Relaxed structures: Bi3InSe6

Films of Bi3InSe6 were cut with (100) or (110) faces. Each has the bulk's composition, and bare surfaces. Indices refer to the conventional cell of the ordered crystal (Cmc21). The in-plane lattice was held at the bulk's, and all atoms relaxed.

Bi3InSe6 (Cmc21), relaxed in PBEsol:
{"group": "Cmc2_1", "cell": {"a": 11.468, "b": 14.228, "c": 6.912}, "sites": [["Bi", "4a", 0, 0.0971, 0.0134], ["Bi", "8b", 0.1851, 0.3984, 0.9206], ["In", "4a", 0, 0.302, 0.3846], ["Se", "4a", 0, 0.2765, 0.7505], ["Se", "4a", 0, 0.4658, 0.2152], ["Se", "8b", 0.1626, 0.0322, 0.7178], ["Se", "8b", 0.1731, 0.2291, 0.1904]]}

Bi3InSe6 (Cmc21), relaxed in r2SCAN+D3(BJ)-ATM:
{"group": "Cmc2_1", "cell": {"a": 11.497, "b": 14.273, "c": 6.969}, "sites": [["Bi", "4a", 0, 0.0972, 0.0145], ["Bi", "8b", 0.1866, 0.4004, 0.9141], ["In", "4a", 0, 0.3011, 0.3876], ["Se", "4a", 0, 0.2772, 0.7498], ["Se", "4a", 0, 0.464, 0.2225], ["Se", "8b", 0.1625, 0.0336, 0.7153], ["Se", "8b", 0.172, 0.228, 0.194]]}

The (100) surface of Bi3InSe6 (Cmc21), 11.5 Å film, relaxed in HSE06:
40
Lattice="6.9336 0 0 0 14.5135 0 0 0 22.9795" pbc="T T F"
Se 1.29 3.949 6.164
Se 4.935 6.532 6.154
Se 1.468 7.981 6.154
Se 4.757 10.565 6.164
Bi 6.472 1.86 6.724
Bi 3.005 12.654 6.724
Bi 0.198 6.156 7.65
Bi 3.665 8.357 7.65
Se 1.469 0.717 8.18
Se 4.935 13.797 8.18
In 2.687 3.062 8.251
In 6.153 11.451 8.251
Se 5.225 3.239 8.622
Se 1.759 11.274 8.622
Se 4.923 6.468 10.2
Se 1.457 8.046 10.2
Se 1.471 4.061 10.284
Se 4.937 10.452 10.284
Bi 6.145 1.229 11.372
Bi 2.679 13.285 11.372
Bi 2.679 6.028 11.607
Bi 6.145 8.485 11.607
Se 4.937 3.195 12.696
Se 1.471 11.318 12.696
Se 1.457 0.789 12.779
Se 4.923 13.724 12.779
Se 1.759 4.017 14.358
Se 5.225 10.496 14.358
In 6.153 4.195 14.729
In 2.687 10.319 14.729
Se 4.935 6.54 14.8
Se 1.469 7.974 14.8
Bi 3.665 1.101 15.33
Bi 0.198 13.413 15.33
Bi 3.005 5.397 16.255
Bi 6.472 9.117 16.255
Se 1.468 0.725 16.826
Se 4.757 3.308 16.815
Se 1.29 11.205 16.815
Se 4.935 13.789 16.826

The (100) surface of Bi3InSe6 (Cmc21), 11.5 Å film, relaxed in PBEsol:
40
Lattice="6.9121 0 0 0 14.2281 0 0 0 22.9795" pbc="T T F"
Se 1.323 3.826 6.356
Se 4.865 6.334 6.43
Se 1.409 7.894 6.43
Se 4.779 10.402 6.356
Bi 6.427 1.799 6.909
Bi 2.971 12.429 6.909
Bi 0.194 6.035 7.934
Bi 3.65 8.193 7.934
Se 1.395 0.592 8.434
Se 4.851 13.636 8.434
In 2.649 2.942 8.458
In 6.105 11.286 8.458
Se 5.195 3.238 8.807
Se 1.739 10.99 8.807
Se 5.051 6.393 10.326
Se 1.595 7.835 10.326
Se 1.338 3.952 10.421
Se 4.794 10.276 10.421
Bi 6.27 1.319 11.194
Bi 2.814 12.909 11.194
Bi 2.814 5.795 11.785
Bi 6.27 8.433 11.785
Se 4.794 3.162 12.558
Se 1.338 11.066 12.558
Se 1.595 0.721 12.654
Se 5.051 13.507 12.654
Se 1.739 3.876 14.172
Se 5.195 10.352 14.172
In 6.105 4.172 14.521
Se 4.851 6.522 14.545
Se 1.395 7.706 14.545
In 2.649 10.056 14.521
Bi 3.65 1.079 15.045
Bi 0.194 13.149 15.045
Bi 2.971 5.315 16.07
Bi 6.427 8.913 16.07
Se 1.409 0.78 16.549
Se 4.865 13.448 16.549
Se 4.779 3.288 16.624
Se 1.323 10.94 16.624

The (100) surface of Bi3InSe6 (Cmc21), 11.5 Å film, relaxed in r2SCAN:
40
Lattice="6.9794 0 0 0 14.3943 0 0 0 22.9795" pbc="T T F"
Se 1.313 3.918 6.179
Se 4.94 6.436 6.183
Se 1.45 7.958 6.183
Se 4.803 10.476 6.179
Bi 6.515 1.825 6.741
Bi 3.025 12.569 6.741
Bi 0.187 6.119 7.679
Bi 3.677 8.275 7.679
Se 1.47 0.686 8.222
Se 4.96 13.708 8.222
In 2.706 3.038 8.272
In 6.196 11.356 8.272
Se 5.253 3.218 8.637
Se 1.764 11.177 8.637
Se 4.975 6.398 10.233
Se 1.485 7.997 10.233
Se 1.48 4.016 10.311
Se 4.97 10.378 10.311
Bi 6.206 1.223 11.329
Bi 2.716 13.171 11.329
Bi 2.716 5.974 11.651
Bi 6.206 8.42 11.651
Se 1.485 0.8 12.747
Se 4.97 3.181 12.669
Se 1.48 11.213 12.669
Se 4.975 13.595 12.747
Se 1.764 3.98 14.342
Se 5.253 10.415 14.342
In 6.196 4.159 14.708
In 2.706 10.235 14.708
Se 4.96 6.511 14.758
Se 1.47 7.883 14.758
Bi 3.677 1.078 15.301
Bi 0.187 13.316 15.301
Bi 3.025 5.372 16.239
Bi 6.515 9.023 16.239
Se 1.45 0.761 16.797
Se 4.803 3.279 16.801
Se 1.313 11.115 16.801
Se 4.94 13.633 16.797

The (110) surface of Bi3InSe6 (Cmc21), 8.9 Å film, relaxed in HSE06:
20
Lattice="9.3133 0 0 0 6.9336 0 0 0 21.3176" pbc="T T F"
Se 0.321 4.932 6.663
Se 5.647 4.935 6.688
Bi 3.102 6.08 7.188
Se 3.254 1.85 7.454
Se 7.612 1.721 7.558
In 7.645 6.124 7.898
Bi 5.426 2.996 8.742
Bi 0.713 3.365 8.861
Se 2.907 5.047 9.656
Se 7.882 4.698 10.087
Se 5.389 1.231 11.23
Se 1.05 1.58 11.662
Bi 3.245 6.831 12.457
Bi 7.845 6.463 12.575
In 5.626 2.658 13.419
Se 5.659 5.188 13.759
Se 0.703 5.316 13.864
Bi 0.856 2.613 14.13
Se 7.624 1.468 14.63
Se 3.637 1.466 14.655

The (110) surface of Bi3InSe6 (Cmc21), 8.9 Å film, relaxed in PBEsol:
20
Lattice="9.1372 0 0 0 6.9121 0 0 0 21.3176" pbc="T T F"
Se 0.497 4.917 6.745
Se 5.652 4.962 6.695
Bi 3.083 6.075 7.422
Se 7.662 1.758 7.566
Se 3.078 1.913 7.584
In 7.637 6.131 7.95
Bi 5.419 3.126 8.846
Bi 0.749 3.159 8.928
Se 3.076 4.877 9.87
Se 7.649 4.702 10.146
Se 5.371 1.246 11.172
Se 0.807 1.421 11.448
Bi 3.134 6.616 12.389
Bi 7.601 6.582 12.472
In 5.383 2.675 13.368
Se 0.805 5.369 13.734
Se 5.358 5.214 13.752
Bi 0.8 2.619 13.895
Se 3.386 1.461 14.573
Se 7.368 1.506 14.623

The (110) surface of Bi3InSe6 (Cmc21), 8.9 Å film, relaxed in r2SCAN:
20
Lattice="9.2349 0 0 0 6.9794 0 0 0 21.3176" pbc="T T F"
Se 0.41 4.97 6.701
Se 5.665 4.998 6.692
Bi 3.096 6.138 7.294
Se 3.175 1.898 7.515
Se 7.645 1.733 7.585
In 7.654 6.171 7.937
Bi 5.418 3.08 8.789
Bi 0.736 3.289 8.893
Se 2.991 5.019 9.764
Se 7.791 4.729 10.13
Se 5.368 1.239 11.188
Se 0.934 1.53 11.554
Bi 3.188 6.778 12.424
Bi 7.741 6.57 12.528
In 5.505 2.681 13.381
Se 5.515 5.222 13.732
Se 0.749 5.388 13.803
Bi 0.829 2.648 14.023
Se 3.514 1.48 14.617
Se 7.494 1.508 14.626

The (110) surface of Bi3InSe6 (Cmc21), 8.9 Å film, relaxed in r2SCAN+D3(BJ)-ATM:
20
Lattice="9.1647 0 0 0 6.9682 0 0 0 21.3176" pbc="T T F"
Se 0.436 4.964 6.727
Se 5.639 5.002 6.702
Bi 3.073 6.132 7.361
Se 7.62 1.736 7.597
Se 3.119 1.91 7.551
In 7.618 6.168 7.965
Bi 5.389 3.109 8.82
Bi 0.734 3.236 8.91
Se 3.008 4.978 9.822
Se 7.705 4.723 10.153
Se 5.354 1.239 11.165
Se 0.887 1.494 11.495
Bi 3.161 6.72 12.408
Bi 7.67 6.594 12.497
In 5.441 2.683 13.353
Se 5.439 5.22 13.721
Se 0.776 5.394 13.767
Bi 0.822 2.647 13.956
Se 3.459 1.48 14.591
Se 7.42 1.518 14.615
